Relaxed structures: Cu2InSi

Films of Cu2InSi were cut with (001) or (100) faces. Each has the bulk's composition, and bare surfaces. Indices refer to the conventional cell of the ordered crystal (P21/m). The in-plane lattice was held at the bulk's, and all atoms relaxed.

Cu2InSi (P21/m), relaxed in PBEsol (Quantum ESPRESSO):
{"group": "P2_1/m", "cell": {"a": 4.0, "b": 4.923, "c": 6.299, "beta": 99.2}, "sites": [["Cu", "4f", 0.1928, 0.003, 0.1948], ["In", "2e", 0.2512, 0.25, 0.5875], ["Si", "2e", 0.3341, 0.75, 0.8963]]}

The (001) surface of Cu2InSi (P21/m), 12.5 Å film, relaxed in r2SCAN (VASP):
16
Lattice="4.0241 0 0 0 4.9581 0 0 0 24.3625" pbc="T T F"
In 3.764 3.719 6.656
Cu 1.76 0.029 7.897
Cu 1.76 2.45 7.897
Si 3.78 1.24 8.29
Si 2.478 3.719 9.787
Cu 0.447 2.491 10.262
Cu 0.447 4.946 10.262
In 2.458 1.24 11.604
In 0.604 3.719 12.758
Cu 2.616 0.012 14.101
Cu 2.616 2.467 14.101
Si 0.584 1.24 14.576
Si 3.306 3.719 16.073
Cu 1.303 2.508 16.466
Cu 1.303 4.929 16.466
In 3.323 1.24 17.706

The (001) surface of Cu2InSi (P21/m), 12.5 Å film, relaxed in PBEsol (Quantum ESPRESSO):
16
Lattice="4.0014 0 0 0 4.9235 0 0 0 24.3625" pbc="T T F"
In 3.7 3.693 6.673
Cu 1.7 0.027 7.898
Cu 1.7 2.435 7.898
Si 3.706 1.231 8.333
Si 2.48 3.693 9.773
Cu 0.46 2.472 10.273
Cu 0.46 4.914 10.273
In 2.458 1.231 11.619
In 0.587 3.693 12.743
Cu 2.585 0.01 14.09
Cu 2.585 2.452 14.09
Si 0.565 1.231 14.59
Si 3.341 3.693 16.029
Cu 1.345 2.488 16.464
Cu 1.345 4.897 16.464
In 3.347 1.231 17.69

The (100) surface of Cu2InSi (P21/m), 7.9 Å film, relaxed in r2SCAN (VASP):
16
Lattice="4.9581 0 0 0 6.3624 0 0 0 19.6134" pbc="T T F"
Si 3.719 6.217 6.61
In 1.24 4.352 6.686
Cu 0.002 1.825 7.078
Cu 2.477 1.825 7.078
Cu 0 5.948 8.633
Cu 2.479 5.948 8.633
In 3.719 3.5 8.832
Si 1.24 1.586 9.078
Si 3.719 0.372 10.535
In 1.24 4.82 10.781
Cu 0 2.373 10.98
Cu 2.479 2.373 10.98
Cu 2.481 0.134 12.536
Cu 4.956 0.134 12.536
In 3.719 3.969 12.928
Si 1.24 2.104 13.003

The (100) surface of Cu2InSi (P21/m), 7.9 Å film, relaxed in PBEsol (Quantum ESPRESSO):
16
Lattice="4.9235 0 0 0 6.2969 0 0 0 19.6134" pbc="T T F"
Si 3.693 6.095 6.598
In 1.231 4.253 6.706
Cu 0.001 1.767 7.086
Cu 2.46 1.767 7.086
Cu 0.003 5.868 8.625
Cu 2.459 5.868 8.625
In 3.693 3.444 8.828
Si 1.231 1.571 9.097
Si 3.693 0.367 10.516
In 1.231 4.791 10.786
Cu 2.465 2.367 10.989
Cu 4.92 2.367 10.989
Cu 2.463 0.171 12.527
Cu 4.922 0.171 12.527
In 3.693 3.982 12.908
Si 1.231 2.14 13.015
